Relaxed structures: Ge4SSe3

A uniaxial stress strained Ge4SSe3 along [100]. Positive strain is tensile. Indices refer to the conventional cell of the ordered crystal (Pm). The atoms and the rest of the lattice relaxed, so that the only stress is the imposed one.

Ge4SSe3 (Pm), +1.2% uniaxial strain along [100], relaxed in rVV10:
{"group": "Pm", "cell": {"a": 4.562, "b": 3.87, "c": 11.103, "beta": 90.43}, "sites": [["Ge", "1a", 0.6474, 0, 0.6216], ["Ge", "1a", 0.8726, 0, 0.1257], ["Ge", "1b", 0.1154, 0.5, 0.8666], ["Ge", "1b", 0.3793, 0.5, 0.3797], ["S", "1b", 0.9966, 0.5, 0.6497], ["Se", "1a", 0.5, 0, 0.8504], ["Se", "1a", 0.9975, 0, 0.3577], ["Se", "1b", 0.4912, 0.5, 0.1487]]}

Ge4SSe3 (Pm), +2.4% uniaxial strain along [100], relaxed in rVV10:
{"group": "Pm", "cell": {"a": 4.616, "b": 3.852, "c": 11.072, "beta": 90.44}, "sites": [["Ge", "1a", 0.6497, 0, 0.621], ["Ge", "1a", 0.8701, 0, 0.1251], ["Ge", "1b", 0.1181, 0.5, 0.8672], ["Ge", "1b", 0.3768, 0.5, 0.3805], ["S", "1b", 0.9951, 0.5, 0.6499], ["Se", "1a", 0.4985, 0, 0.8499], ["Se", "1a", 0.9989, 0, 0.3573], ["Se", "1b", 0.4928, 0.5, 0.1491]]}

Ge4SSe3 (Pm), +3.6% uniaxial strain along [100], relaxed in rVV10:
{"group": "Pm", "cell": {"a": 4.67, "b": 3.837, "c": 11.047, "beta": 90.41}, "sites": [["Ge", "1a", 0.653, 0, 0.6203], ["Ge", "1a", 0.867, 0, 0.1244], ["Ge", "1b", 0.1209, 0.5, 0.8678], ["Ge", "1b", 0.3736, 0.5, 0.3812], ["S", "1b", 0.9945, 0.5, 0.6503], ["Se", "1a", 0.4973, 0, 0.8495], ["Se", "1a", 0.9997, 0, 0.357], ["Se", "1b", 0.4938, 0.5, 0.1496]]}

Ge4SSe3 (Pm), +3.6% uniaxial strain along [100], other dimensions held, relaxed in rVV10:
{"group": "Pm", "cell": {"a": 4.67, "b": 3.889, "c": 11.131, "beta": 90.44}, "sites": [["Ge", "1a", 0.6523, 0, 0.622], ["Ge", "1a", 0.8677, 0, 0.1264], ["Ge", "1b", 0.1205, 0.5, 0.866], ["Ge", "1b", 0.3742, 0.5, 0.3793], ["S", "1b", 0.9926, 0.5, 0.6506], ["Se", "1a", 0.0013, 0, 0.3569], ["Se", "1a", 0.496, 0, 0.8491], ["Se", "1b", 0.4954, 0.5, 0.1497]]}
